Crystal record: Au4N3BrCl2 (C2)

Au4N3BrCl2 was derived from Au4N3Cl3 (C2; itself made from Au2O3 by substitution) by replacing 33.3% of the Cl by Br in an ordered pattern.

How was it computed?
The geometry is from PBE (Quantum ESPRESSO, 40 Ry cutoff) under symmetry constraints. Single-point runs followed with SCAN (VASP).

Computing times, on virtual CPUs of a shared server
Method | k-points | One run
PBE (Quantum ESPRESSO) | 7×7×5 | 1.8 min on 8 CPUs
SCAN (VASP) | 7×7×5 | not given
One run is the wall time to compute the 10-atom cell from scratch, at fixed geometry with those k-points, plus any analysis of its bands, orbitals and charges, which differs between methods.

A machine-learned potential finds that this structure, once disturbed, distorts and gains at least 139 meV per atom. The formation energy's elemental references include the Br2 molecule.

Where are the atoms?
The crystal is monoclinic (C2). Its primitive cell in extended XYZ format, in Å:
10
Lattice="5.7847 -2.671 0.4875 5.7847 2.671 0.4875 -5.1842 0 6.0421" pbc="T T T"
N 5.785 -0.228 0.488
N 5.975 -1.649 2.809
N 0.41 -1.649 4.208
Br 3.193 1.862 3.509
Cl 2.731 -0.878 1.416
Cl 3.654 -0.878 5.601
Au -0.818 -1.513 5.813
Au 7.203 -1.513 1.204
Au 5.168 0.19 3.066
Au 1.217 0.19 3.951

What is known of its stability?
In PBE it is unstable against its elements.

What does the calculation predict?
Method | Band gap (eV) | Formation energy (eV/atom) | Volume per atom (Å³)
PBE | 0.17 | 0.812 | 20.02
SCAN | 0.28 | n/a | n/a

The machine-learned potential MACE-MPA-0 has no result, as it relaxes the crystal to another structure.